Orthorhombic In4Ga2As3Sb3 from first principles

The starting structure is that of InSb (Cmcm), with 1/3 of the In replaced by Ga and 1/2 of the Sb replaced by As in one ordered arrangement.

Method
Structure relaxed by PBEsol in the program VASP. Relaxed separately: the machine-learned potential MACE-MPA-0.

Computing times, on virtual CPUs of a shared server
Method | k-points | One run
PBEsol (VASP) | 2×7×7 | 4.9 min on 2 CPUs
r2SCAN (VASP) | 2×7×7 | 9.9 min on 6 CPUs
MACE-MPA-0 | n/a | under 1 s on 1 CPU
One run is the wall time to compute the 12-atom cell from scratch, at fixed geometry with those k-points, plus any analysis of its bands, orbitals and charges, which differs between methods.

A machine-learned potential finds that this structure, once disturbed, distorts and gains at least 6 meV per atom. The density of states is a broadened average over interpolated bands, and can be 20% or more from the value at the Fermi level itself.

Properties
Property | PBEsol | MACE-MPA-0
Formation energy (eV/atom) | 0.001 | 0.013
Volume per atom (Å³) | 23.94 | 25.39
Density of states within 0.4 eV of E_F (states/eV per atom) | 0.31 | n/a

It has no band gap in PBEsol.

Stability
At 0 K, MACE-MPA-0 finds it unstable, with imaginary vibration at the zone centre (down to 47i cm⁻¹).

Structure
The crystal is orthorhombic (Amm2). Its primitive cell in extended XYZ format, in Å:
12
Lattice="16.3712 0 0 0 2.79 3.1443 0 -2.79 3.1443" pbc="T T T"
Ga 8.186 0 6.104
Ga 0 0 5.837
As 8.186 0 3.501
As 5.511 0 5.541
As 10.861 0 5.541
In 5.563 0 2.741
In 14.009 0 4.115
In 2.363 0 4.115
In 10.808 0 2.741
Sb 0 0 2.271
Sb 13.139 0 0.757
Sb 3.232 0 0.757